Relaxed structures: HfTa2W8

A uniaxial stress strained HfTa2W8 along [001]. Positive strain is tensile. Indices refer to the conventional cell of the ordered crystal (C2/m). The atoms and the rest of the lattice relaxed, so that the only stress is the imposed one.

HfTa2W8 (C2/m), relaxed in HSEsol:
{"group": "C2/m", "cell": {"a": 16.303, "b": 3.168, "c": 7.166, "beta": 105.55}, "sites": [["Hf", "2a", 0, 0, 0], ["Ta", "4i", 0.2271, 0.5, 0.6418], ["W", "4i", 0.0472, 0.5, 0.7186], ["W", "4i", 0.0894, 0, 0.452], ["W", "4i", 0.139, 0.5, 0.1848], ["W", "4i", 0.1804, 0, 0.9132]]}

HfTa2W8 (C2/m), -0.75% uniaxial strain along [001], relaxed in r2SCAN:
{"group": "C2/m", "cell": {"a": 16.456, "b": 3.2, "c": 7.156, "beta": 105.19}, "sites": [["Hf", "2a", 0, 0, 0], ["Ta", "4i", 0.227, 0.5, 0.6413], ["W", "4i", 0.0472, 0.5, 0.7189], ["W", "4i", 0.0896, 0, 0.4522], ["W", "4i", 0.1389, 0.5, 0.1846], ["W", "4i", 0.1805, 0, 0.9128]]}

HfTa2W8 (C2/m), -0.75% uniaxial strain along [001], relaxed in PBEsol:
{"group": "C2/m", "cell": {"a": 16.354, "b": 3.188, "c": 7.106, "beta": 105.07}, "sites": [["Hf", "2a", 0, 0, 0], ["Ta", "4i", 0.2271, 0.5, 0.6408], ["W", "4i", 0.047, 0.5, 0.7197], ["W", "4i", 0.0897, 0, 0.4525], ["W", "4i", 0.1386, 0.5, 0.1843], ["W", "4i", 0.1806, 0, 0.9122]]}

HfTa2W8 (C2/m), -0.75% uniaxial strain along [001], relaxed in HSE06:
{"group": "C2/m", "cell": {"a": 16.442, "b": 3.193, "c": 7.159, "beta": 105.33}, "sites": [["Hf", "2a", 0, 0, 0], ["Ta", "4i", 0.227, 0.5, 0.6419], ["W", "4i", 0.0474, 0.5, 0.7183], ["W", "4i", 0.0894, 0, 0.4519], ["W", "4i", 0.1392, 0.5, 0.1848], ["W", "4i", 0.1803, 0, 0.9133]]}

HfTa2W8 (C2/m), +0.75% uniaxial strain along [001], relaxed in r2SCAN:
{"group": "C2/m", "cell": {"a": 16.394, "b": 3.189, "c": 7.264, "beta": 105.66}, "sites": [["Hf", "2a", 0, 0, 0], ["Ta", "4i", 0.227, 0.5, 0.6414], ["W", "4i", 0.0471, 0.5, 0.7189], ["W", "4i", 0.0895, 0, 0.452], ["W", "4i", 0.139, 0.5, 0.1849], ["W", "4i", 0.1805, 0, 0.9131]]}

HfTa2W8 (C2/m), +0.75% uniaxial strain along [001], relaxed in PBEsol:
{"group": "C2/m", "cell": {"a": 16.301, "b": 3.175, "c": 7.214, "beta": 105.52}, "sites": [["Hf", "2a", 0, 0, 0], ["Ta", "4i", 0.227, 0.5, 0.6408], ["W", "4i", 0.0469, 0.5, 0.7195], ["W", "4i", 0.0896, 0, 0.4523], ["W", "4i", 0.1387, 0.5, 0.1845], ["W", "4i", 0.1807, 0, 0.9125]]}

HfTa2W8 (C2/m), +0.75% uniaxial strain along [001], relaxed in HSE06:
{"group": "C2/m", "cell": {"a": 16.374, "b": 3.184, "c": 7.268, "beta": 105.83}, "sites": [["Hf", "2a", 0, 0, 0], ["Ta", "4i", 0.2271, 0.5, 0.6419], ["W", "4i", 0.0474, 0.5, 0.7184], ["W", "4i", 0.0893, 0, 0.4517], ["W", "4i", 0.1392, 0.5, 0.1852], ["W", "4i", 0.1803, 0, 0.9135]]}

HfTa2W8 (C2/m), +1.5% uniaxial strain along [001], relaxed in r2SCAN:
{"group": "C2/m", "cell": {"a": 16.361, "b": 3.185, "c": 7.318, "beta": 105.88}, "sites": [["Hf", "2a", 0, 0, 0], ["Ta", "4i", 0.227, 0.5, 0.6413], ["W", "4i", 0.0471, 0.5, 0.7189], ["W", "4i", 0.0894, 0, 0.452], ["W", "4i", 0.1391, 0.5, 0.1851], ["W", "4i", 0.1805, 0, 0.9132]]}

HfTa2W8 (C2/m), +1.5% uniaxial strain along [001], relaxed in PBEsol:
{"group": "C2/m", "cell": {"a": 16.272, "b": 3.169, "c": 7.268, "beta": 105.73}, "sites": [["Hf", "2a", 0, 0, 0], ["Ta", "4i", 0.227, 0.5, 0.6407], ["W", "4i", 0.0469, 0.5, 0.7195], ["W", "4i", 0.0896, 0, 0.4523], ["W", "4i", 0.1388, 0.5, 0.1847], ["W", "4i", 0.1807, 0, 0.9126]]}

HfTa2W8 (C2/m), +1.5% uniaxial strain along [001], relaxed in HSE06:
{"group": "C2/m", "cell": {"a": 16.342, "b": 3.179, "c": 7.322, "beta": 106.06}, "sites": [["Hf", "2a", 0, 0, 0], ["Ta", "4i", 0.2271, 0.5, 0.6419], ["W", "4i", 0.0474, 0.5, 0.7184], ["W", "4i", 0.0892, 0, 0.4516], ["W", "4i", 0.1393, 0.5, 0.1854], ["W", "4i", 0.1804, 0, 0.9136]]}

HfTa2W8 (C2/m), +1.5% uniaxial strain along [001], relaxed in HSEsol:
{"group": "C2/m", "cell": {"a": 16.238, "b": 3.16, "c": 7.273, "beta": 106.03}, "sites": [["Hf", "2a", 0, 0, 0], ["Ta", "4i", 0.2272, 0.5, 0.6417], ["W", "4i", 0.0472, 0.5, 0.7187], ["W", "4i", 0.0893, 0, 0.4518], ["W", "4i", 0.1391, 0.5, 0.1851], ["W", "4i", 0.1804, 0, 0.9134]]}

HfTa2W8 (C2/m), +1.5% uniaxial strain along [001], other dimensions held, relaxed in r2SCAN:
{"group": "C2/m", "cell": {"a": 16.442, "b": 3.195, "c": 7.318, "beta": 105.65}, "sites": [["Hf", "2a", 0, 0, 0], ["Ta", "4i", 0.227, 0.5, 0.6415], ["W", "4i", 0.0472, 0.5, 0.7186], ["W", "4i", 0.0894, 0, 0.452], ["W", "4i", 0.1391, 0.5, 0.185], ["W", "4i", 0.1805, 0, 0.9133]]}

HfTa2W8 (C2/m), +1.5% uniaxial strain along [001], other dimensions held, relaxed in PBEsol:
{"group": "C2/m", "cell": {"a": 16.344, "b": 3.181, "c": 7.267, "beta": 105.51}, "sites": [["Hf", "2a", 0, 0, 0], ["Ta", "4i", 0.227, 0.5, 0.6409], ["W", "4i", 0.047, 0.5, 0.7192], ["W", "4i", 0.0896, 0, 0.4522], ["W", "4i", 0.1388, 0.5, 0.1847], ["W", "4i", 0.1807, 0, 0.9127]]}

HfTa2W8 (C2/m), +1.5% uniaxial strain along [001], other dimensions held, relaxed in HSE06:
{"group": "C2/m", "cell": {"a": 16.425, "b": 3.188, "c": 7.322, "beta": 105.81}, "sites": [["Hf", "2a", 0, 0, 0], ["Ta", "4i", 0.2271, 0.5, 0.6421], ["W", "4i", 0.0474, 0.5, 0.7181], ["W", "4i", 0.0892, 0, 0.4516], ["W", "4i", 0.1394, 0.5, 0.1853], ["W", "4i", 0.1803, 0, 0.9138]]}
